Relaxed structures: SiC4

One point defect at a time was put into SiC4: C vacancy (site 1 of 8); C vacancy (site 4 of 8); C vacancy (site 7 of 8). The perfect cell has 40 atoms. Its lattice was held, and the atoms relaxed.

A neutral C vacancy (site 1 of 8) in SiC4 (R3m), 40-atom cell, spin-polarized, relaxed in PBE (VASP):
{"group": "R3m", "cell": {"a": 5.555, "c": 34.176}, "sites": [["C", "3a", 0, 0, 0.204], ["C", "3a", 0, 0, 0.2479], ["C", "3a", 0, 0, 0.4016], ["C", "3a", 0, 0, 0.5979], ["C", "3a", 0, 0, 0.6425], ["C", "3a", 0, 0, 0.8096], ["C", "3a", 0, 0, 0.8553], ["C", "9b", 0.0007, 0.5003, 0.8106], ["C", "9b", 0.0011, 0.5005, 0.5986], ["C", "9b", 0.0087, 0.5044, 0.991], ["C", "9b", 0.1667, 0.3334, 0.1889], ["C", "9b", 0.1668, 0.3337, 0.5831], ["C", "9b", 0.1671, 0.3343, 0.5378], ["C", "9b", 0.1706, 0.3411, 0.7327], ["C", "9b", 0.1871, 0.3743, 0.9758], ["Si", "3a", 0, 0, 0.0389], ["Si", "3a", 0, 0, 0.4554], ["Si", "9b", 0.0008, 0.5004, 0.0463], ["Si", "9b", 0.168, 0.336, 0.7875]]}

A neutral C vacancy (site 4 of 8) in SiC4 (R3m), 40-atom cell, relaxed in PBE (VASP):
{"group": "R3m", "cell": {"a": 5.555, "c": 34.176}, "sites": [["C", "3a", 0, 0, 0.2024], ["C", "3a", 0, 0, 0.4003], ["C", "3a", 0, 0, 0.597], ["C", "3a", 0, 0, 0.6414], ["C", "3a", 0, 0, 0.8105], ["C", "3a", 0, 0, 0.8552], ["C", "3a", 0, 0, 0.993], ["C", "9b", 0.0027, 0.5013, 0.4011], ["C", "9b", 0.0035, 0.5017, 0.8559], ["C", "9b", 0.0047, 0.5024, 0.6416], ["C", "9b", 0.0552, 0.5276, 0.5981], ["C", "9b", 0.1668, 0.3335, 0.1438], ["C", "9b", 0.1671, 0.3341, 0.3227], ["C", "9b", 0.1676, 0.3352, 0.5371], ["C", "9b", 0.1701, 0.3403, 0.5815], ["Si", "3a", 0, 0, 0.0479], ["Si", "3a", 0, 0, 0.4551], ["Si", "9b", 0.0007, 0.5003, 0.4553], ["Si", "9b", 0.1668, 0.3336, 0.379]]}

A neutral C vacancy (site 7 of 8) in SiC4 (R3m), 40-atom cell, spin-polarized, relaxed in PBE (VASP):
{"group": "R3m", "cell": {"a": 5.555, "c": 34.176}, "sites": [["C", "3a", 0, 0, 0.2042], ["C", "3a", 0, 0, 0.2488], ["C", "3a", 0, 0, 0.4012], ["C", "3a", 0, 0, 0.5974], ["C", "3a", 0, 0, 0.6422], ["C", "3a", 0, 0, 0.8573], ["C", "3a", 0, 0, 0.99], ["C", "9b", 0.0006, 0.5003, 0.249], ["C", "9b", 0.0008, 0.5004, 0.8108], ["C", "9b", 0.0009, 0.5005, 0.9901], ["C", "9b", 0.0017, 0.5008, 0.8556], ["C", "9b", 0.1667, 0.3335, 0.9753], ["C", "9b", 0.1668, 0.3335, 0.9305], ["C", "9b", 0.1672, 0.3343, 0.7336], ["C", "9b", 0.1686, 0.3371, 0.5374], ["Si", "3a", 0, 0, 0.0457], ["Si", "3a", 0, 0, 0.4553], ["Si", "9b", 0.0007, 0.5004, 0.0457], ["Si", "9b", 0.0241, 0.512, 0.4545]]}
